Computed properties of SnWMoSe5S (Cm)

This crystal was built from SnWMoS6 (Cm; itself made from WS2 by substitution) by replacing 83.3% of the S by Se in an ordered pattern.

How was it computed?
The geometry is from r2SCAN+D3(BJ) (VASP, 450 eV cutoff) under symmetry constraints. Single-point runs followed with the hybrid HSE06+D3(BJ) (VASP). Values from rev-vdW-DF2 (VASP) follow a separate relaxation.

Computing times, on virtual CPUs of a shared Intel Xeon server
Method | k-points | One run
r2SCAN+D3(BJ) (VASP) | 9×5×9 | not given
r2SCAN+D3(BJ) (GPAW) | 9×5×9 | 11 min on 8 CPUs
rev-vdW-DF2 (VASP) | 9×5×9 | not given
HSE06+D3(BJ) (VASP) | 5×3×5 | not given
One run is the wall time to compute the 9-atom cell from scratch, at fixed geometry with those k-points, plus any analysis of its bands, orbitals and charges, which differs between methods.

Spin-orbit coupling is left out of the properties listed below, though the crystal holds W. The formation energy's elemental references include the S8 molecule. The density of states is a broadened average over interpolated bands, and can be 20% or more from the value at the Fermi level itself.

Where are the atoms?
{"space_group": "Cm (No. 8)", "abc_angstrom": [16.626, 3.418, 7.428], "angles": [90, 109.38, 90], "sites": [["Se", "2a", 0.3694, 0, 0.0155], ["Se", "2a", 0.4852, 0, 0.7259], ["Se", "2a", 0.0723, 0, 0.3965], ["Se", "2a", 0.1737, 0, 0.0938], ["S", "2a", 0.7264, 0, 0.6943], ["Se", "2a", 0.838, 0, 0.4048], ["Mo", "2a", 0.3209, 0, 0.6451], ["Sn", "2a", 0.9933, 0, 0.0091], ["W", "2a", 0.6834, 0, 0.3584]]}

What is known of its stability?
Its r2SCAN+D3(BJ) energy of mixing from SnWMoS6 and SnWMoSe6 in the Cm structure is −8 meV/atom.

What does the calculation predict?
Property | r2SCAN+D3(BJ) | HSE06+D3(BJ) | rev-vdW-DF2
Band gap (eV) | 0.06 | 0.39 | 0.00
Formation energy (eV/atom) | −0.450 | n/a | −0.408
Volume per atom (Å³) | 22.12 | n/a | 22.24
Density of states within 0.4 eV of E_F (states/eV per atom) | n/a | n/a | 0.33